Relaxed structures: ZrNiAl

Biaxial strain was applied to ZrNiAl in the (11-20) plane. Positive strain is tensile. Indices refer to the conventional cell of the ordered crystal (P-62m). The atoms and the rest of the lattice relaxed, so that the only stress is the imposed one.

ZrNiAl (P-62m), -1% biaxial strain in the (11-20) plane, relaxed in PBE (VASP):
{"group": "Amm2", "cell": {"a": 3.494, "b": 11.799, "c": 6.945}, "sites": [["Al", "2a", 0, 0, 0.7502], ["Al", "4d", 0, 0.1245, 0.1243], ["Ni", "2b", 0.5, 0, 0.9997], ["Ni", "4d", 0, 0.1666, 0.5], ["Zr", "2b", 0.5, 0, 0.409], ["Zr", "4e", 0.5, 0.205, 0.7963]]}

ZrNiAl (P-62m), +1% biaxial strain in the (11-20) plane, relaxed in PBE (VASP):
{"group": "Amm2", "cell": {"a": 3.564, "b": 12.038, "c": 6.816}, "sites": [["Al", "2a", 0, 0, 0.2476], ["Al", "4d", 0, 0.1242, 0.8757], ["Ni", "2b", 0.5, 0, 0.0002], ["Ni", "4d", 0, 0.1668, 0.4996], ["Zr", "2b", 0.5, 0, 0.5896], ["Zr", "4e", 0.5, 0.2046, 0.206]]}

ZrNiAl (P-62m), +2% biaxial strain in the (11-20) plane, relaxed in PBE (VASP):
{"group": "Amm2", "cell": {"a": 3.6, "b": 12.157, "c": 6.753}, "sites": [["Al", "2a", 0, 0, 0.2467], ["Al", "4d", 0, 0.1241, 0.8756], ["Ni", "2b", 0.5, 0, 0.0006], ["Ni", "4d", 0, 0.1668, 0.4992], ["Zr", "2b", 0.5, 0, 0.5892], ["Zr", "4e", 0.5, 0.2043, 0.207]]}

ZrNiAl (P-62m), +2% biaxial strain in the (11-20) plane, other dimensions held, relaxed in PBE (VASP):
{"group": "Amm2", "cell": {"a": 3.6, "b": 12.157, "c": 6.881}, "sites": [["Al", "2a", 0, 0, 0.2475], ["Al", "4d", 0, 0.1242, 0.8757], ["Ni", "2b", 0.5, 0, 0.0001], ["Ni", "4d", 0, 0.1668, 0.4996], ["Zr", "2b", 0.5, 0, 0.5897], ["Zr", "4e", 0.5, 0.2045, 0.2061]]}
